Pd9InSn2 (P4/mmm)

Pd9InSn2 was built from Pd9CuSn2 (P4/mmm) by replacing Cu by In.

Structure relaxed by r2SCAN in the program VASP. Also run on that structure: MVS (VASP). Relaxed separately: PBEsol (VASP) and the machine-learned potential SevenNet-0.

Computing times, on virtual CPUs of a shared Intel Xeon server
Method | k-points | One run
r2SCAN (VASP) | 9×9×3 | not given
PBEsol (VASP) | 9×9×3 | not given
MS2 (GPAW) | 9×9×3 | 5.4 min on 8 CPUs
MVS (VASP) | 9×9×3 | not given
SevenNet-0 | n/a | under 1 s on 1 CPU
One run is the wall time to compute the 12-atom cell from scratch, at fixed geometry with those k-points, plus any analysis of its bands, orbitals and charges, which differs between methods.

Optical values are for the mean permittivity over polarisations, from direct transitions, broadened by 0.1 eV or more, and lack excitons, local fields and phonons. They have a k-mesh of their own (12×12×4), which can leave them a few per cent off. Free electrons have Gaussian fillings of 0.2 eV here, and an assumed damping of 0.1 eV. In tests on known metals, the reflectance of orange or red light was typically 5 points off, but up to 30 in coloured ones such as copper and gold. In tests on known crystals, the index and extinction at 193 nm were typically 0.1 off, and at times 0.6. MVS is the meta-GGA “made very simple”, a forerunner of SCAN. The density of states is a broadened average over interpolated bands, and can be 20% or more from the value at the Fermi level itself.

The crystal is tetragonal, P4/mmm (No. 123), with a = 4.005 Å, c = 12.031 Å. Its sites are In 1c (1/2, 1/2, 0); Pd 1a (0, 0, 0), 2e (0, 1/2, 1/2), 2g (0, 0, 0.3346), 4i (0, 1/2, 0.1680); Sn 2h (1/2, 1/2, 0.3321).

Property | Method and value
Formation energy (eV/atom) | r2SCAN gives −0.488, PBEsol gives −0.507, SevenNet-0 gives −0.485
Volume per atom (Å³) | r2SCAN gives 16.08, PBEsol gives 15.68, SevenNet-0 gives 16.57
Reflectance at 589 nm (%) | r2SCAN gives 70.1, PBEsol gives 69.8, MVS gives 69.6
Refractive index at 589 nm | r2SCAN gives 2.69, PBEsol gives 2.86, MVS gives 2.56
Extinction coefficient at 193 nm | r2SCAN gives 1.55, PBEsol gives 1.66, MVS gives 1.48
Bulk modulus (GPa) | SevenNet-0 gives 146
Density of states within 0.4 eV of E_F (states/eV per atom) | r2SCAN gives 0.60, PBEsol gives 0.62, MVS gives 0.55

It has no band gap in r2SCAN, and the states at the Fermi level are mainly Pd d.

At 0 K, SevenNet-0 finds no imaginary vibration in a supercell of 48 atoms.